Relaxed structures: LaAu2ZnGa2

In LaAu2ZnGa2, every Ga atom was replaced by Al, Si or Ge. Each began in the structure of LaAu2ZnGa2, and the atoms and the lattice relaxed within its symmetry.

LaAu2ZnGa2 (P-3m1), relaxed in WC (Quantum ESPRESSO):
{"group": "P-3m1", "cell": {"a": 4.386, "c": 7.055}, "sites": [["Au", "2d", "1/3", "2/3", 0.3281], ["Ga", "2d", "1/3", "2/3", 0.729], ["La", "1a", 0, 0, 0], ["Zn", "1b", 0, 0, 0.5]]}

LaAu2ZnGa2 (P-3m1), relaxed in r2SCAN+D3(BJ) (our DFT code):
{"group": "P-3m1", "cell": {"a": 4.376, "c": 7.11}, "sites": [["Au", "2d", "1/3", "2/3", 0.3273], ["Ga", "2d", "1/3", "2/3", 0.7241], ["La", "1a", 0, 0, 0], ["Zn", "1b", 0, 0, 0.5]]}

LaAu2ZnGa2 (P-3m1), relaxed in OFR2 (VASP):
{"group": "P-3m1", "cell": {"a": 4.367, "c": 7.074}, "sites": [["Au", "2d", "1/3", "2/3", 0.327], ["Ga", "2d", "1/3", "2/3", 0.726], ["La", "1a", 0, 0, 0], ["Zn", "1b", 0, 0, 0.5]]}

LaAu2ZnGa2 (P-3m1), relaxed in HSE06 (our DFT code):
{"group": "P-3m1", "cell": {"a": 4.409, "c": 7.22}, "sites": [["Au", "2d", "1/3", "2/3", 0.3231], ["Ga", "2d", "1/3", "2/3", 0.7207], ["La", "1a", 0, 0, 0], ["Zn", "1b", 0, 0, 0.5]]}

LaAu2ZnAl2 (P-3m1), relaxed in PBEsol (our DFT code):
{"group": "P-3m1", "cell": {"a": 4.383, "c": 7.099}, "sites": [["Al", "2d", "1/3", "2/3", 0.6856], ["Au", "2d", "1/3", "2/3", 0.2979], ["La", "1a", 0, 0, 0], ["Zn", "1b", 0, 0, 0.5]]}

LaAu2ZnAl2 (P-3m1), relaxed in WC (Quantum ESPRESSO):
{"group": "P-3m1", "cell": {"a": 4.393, "c": 7.11}, "sites": [["Al", "2d", "1/3", "2/3", 0.6839], ["Au", "2d", "1/3", "2/3", 0.2961], ["La", "1a", 0, 0, 0], ["Zn", "1b", 0, 0, 0.5]]}

LaAu2ZnAl2 (P-3m1), relaxed in r2SCAN+D3(BJ) (our DFT code):
{"group": "P-3m1", "cell": {"a": 4.375, "c": 7.165}, "sites": [["Al", "2d", "1/3", "2/3", 0.6793], ["Au", "2d", "1/3", "2/3", 0.2965], ["La", "1a", 0, 0, 0], ["Zn", "1b", 0, 0, 0.5]]}

LaAu2ZnAl2 (P-3m1), relaxed in TM (VASP):
{"group": "P-3m1", "cell": {"a": 4.384, "c": 7.093}, "sites": [["Al", "2d", "1/3", "2/3", 0.6919], ["Au", "2d", "1/3", "2/3", 0.3077], ["La", "1a", 0, 0, 0], ["Zn", "1b", 0, 0, 0.5]]}

LaAu2ZnAl2 (P-3m1), relaxed in OFR2 (VASP):
{"group": "P-3m1", "cell": {"a": 4.375, "c": 7.131}, "sites": [["Al", "2d", "1/3", "2/3", 0.6822], ["Au", "2d", "1/3", "2/3", 0.2964], ["La", "1a", 0, 0, 0], ["Zn", "1b", 0, 0, 0.5]]}

LaAu2ZnAl2 (P-3m1), relaxed in HSE06 (our DFT code):
{"group": "P-3m1", "cell": {"a": 4.405, "c": 7.251}, "sites": [["Al", "2d", "1/3", "2/3", 0.6899], ["Au", "2d", "1/3", "2/3", 0.3042], ["La", "1a", 0, 0, 0], ["Zn", "1b", 0, 0, 0.5]]}

LaAu2ZnSi2 (P-3m1), relaxed in PBEsol (our DFT code):
{"group": "P-3m1", "cell": {"a": 4.263, "c": 7.097}, "sites": [["Au", "2d", "1/3", "2/3", 0.324], ["La", "1a", 0, 0, 0], ["Si", "2d", "1/3", "2/3", 0.7344], ["Zn", "1b", 0, 0, 0.5]]}

LaAu2ZnSi2 (P-3m1), relaxed in HSE06 (our DFT code):
{"group": "P-3m1", "cell": {"a": 4.29, "c": 7.203}, "sites": [["Au", "2d", "1/3", "2/3", 0.3233], ["La", "1a", 0, 0, 0], ["Si", "2d", "1/3", "2/3", 0.7342], ["Zn", "1b", 0, 0, 0.5]]}

LaAu2ZnGe2 (P-3m1), relaxed in PBEsol (our DFT code):
{"group": "P-3m1", "cell": {"a": 4.351, "c": 7.085}, "sites": [["Au", "2d", "1/3", "2/3", 0.3338], ["Ge", "2d", "1/3", "2/3", 0.7502], ["La", "1a", 0, 0, 0], ["Zn", "1b", 0, 0, 0.5]]}

LaAu2ZnGe2 (P-3m1), relaxed in HSE06 (our DFT code):
{"group": "P-3m1", "cell": {"a": 4.384, "c": 7.196}, "sites": [["Au", "2d", "1/3", "2/3", 0.3316], ["Ge", "2d", "1/3", "2/3", 0.7484], ["La", "1a", 0, 0, 0], ["Zn", "1b", 0, 0, 0.5]]}

LaAu2ZnAl2 (P-3m1), held on the lattice of LaAu2ZnGa2, relaxed in r2SCAN (our DFT code):
{"group": "P-3m1", "cell": {"a": 4.398, "c": 7.171}, "sites": [["Al", "2d", "1/3", "2/3", 0.6795], ["Au", "2d", "1/3", "2/3", 0.2968], ["La", "1a", 0, 0, 0], ["Zn", "1b", 0, 0, 0.5]]}

LaAu2ZnAl2 (P-3m1), held on the lattice of LaAu2ZnGa2, relaxed in PBEsol (our DFT code):
{"group": "P-3m1", "cell": {"a": 4.375, "c": 7.043}, "sites": [["Al", "2d", "1/3", "2/3", 0.6857], ["Au", "2d", "1/3", "2/3", 0.2968], ["La", "1a", 0, 0, 0], ["Zn", "1b", 0, 0, 0.5]]}

LaAu2ZnAl2 (P-3m1), held on the lattice of LaAu2ZnGa2, relaxed in HSE06 (our DFT code):
{"group": "P-3m1", "cell": {"a": 4.409, "c": 7.219}, "sites": [["Al", "2d", "1/3", "2/3", 0.6894], ["Au", "2d", "1/3", "2/3", 0.3032], ["La", "1a", 0, 0, 0], ["Zn", "1b", 0, 0, 0.5]]}
